Relaxed structures: SnSiO4

In SnSiO4, one Sn atom in 4 was replaced by Ti, Ge or Nb. All runs used one cell of 24 atoms, in which the atoms and the lattice relaxed.

Ti substituting for Sn in SnSiO4 (P-421m), 1 in 4, relaxed in PBEsol (VASP):
24
Lattice="-4.4389 4.4389 0 -4.4631 -4.4631 0 4.451 0.0121 5.8794" pbc="T T T"
Ti -4.457 -2.238 0.811
Sn -4.445 2.213 0.79
O -3.076 -3.619 0.921
O -5.839 -0.856 0.921
O -1.416 -0.815 0.908
O -3.035 0.803 0.908
O -3.571 -1.352 2.28
Si -6.676 -0.018 2.26
Si -2.225 -0.006 2.26
O -0.88 1.339 2.28
O -5.36 1.299 2.37
O -3.53 3.128 2.37
O -1.325 -0.906 3.513
O -3.126 0.894 3.513
O 1.313 0.918 3.516
O -1.301 3.533 3.516
Si -0.006 -2.225 3.639
Si 0.006 2.225 3.578
O -0.798 -3.018 5.033
O -3.645 -1.426 4.96
O 0.786 -1.433 5.033
O -0.806 1.414 4.96
Sn -2.225 -0.006 5.114
Sn 2.225 0.006 5.096

Ge substituting for Sn in SnSiO4 (P-421m), 1 in 4, relaxed in PBEsol (VASP):
24
Lattice="-4.4154 4.4154 0 -4.4616 -4.4616 0 4.4385 0.0231 5.848" pbc="T T T"
Ge -4.45 -2.242 0.795
Sn -4.427 2.196 0.784
O -3.088 -3.605 0.893
O -5.812 -0.88 0.893
O -1.41 -0.82 0.903
O -3.028 0.797 0.903
O -3.575 -1.367 2.24
Si -2.219 -0.012 2.234
O -0.864 1.344 2.24
Si -6.658 -0.035 2.252
O -5.343 1.28 2.371
O -3.511 3.112 2.371
O -1.322 -0.909 3.49
O -3.116 0.886 3.49
O 1.316 0.915 3.503
Si 0.012 2.219 3.543
O -1.293 3.524 3.503
Si -0.012 -2.219 3.632
O -3.638 -1.431 4.923
O -0.8 1.407 4.923
O -0.801 -3.008 5.066
O 0.777 -1.43 5.066
Sn -2.219 -0.012 5.081
Sn 2.219 0.012 5.077

Nb substituting for Sn in SnSiO4 (P-421m), 1 in 4, spin-polarized, relaxed in PBEsol (VASP):
24
Lattice="-4.4616 4.4616 0 -4.4523 -4.4523 0 4.457 -0.0046 5.9594" pbc="T T T"
Nb -4.455 -2.224 0.781
Sn -4.459 2.233 0.799
O -3.051 -3.627 0.94
O -5.858 -0.82 0.94
O -1.419 -0.808 0.924
O -3.038 0.812 0.924
Si -6.685 0.007 2.319
Si -2.228 0.002 2.304
O -3.561 -1.331 2.387
O -5.372 1.32 2.383
O -0.896 1.335 2.387
O -3.546 3.146 2.383
Si 0.002 -2.228 3.645
O -1.318 -0.908 3.563
O -3.139 0.912 3.563
O 1.318 0.909 3.572
Si -0.002 2.228 3.639
O -1.322 3.548 3.572
O -0.796 -3.027 5.031
O -3.645 -1.415 5.049
O 0.801 -1.43 5.031
O -0.811 1.419 5.049
Sn -2.228 0.002 5.16
Sn 2.228 -0.002 5.17
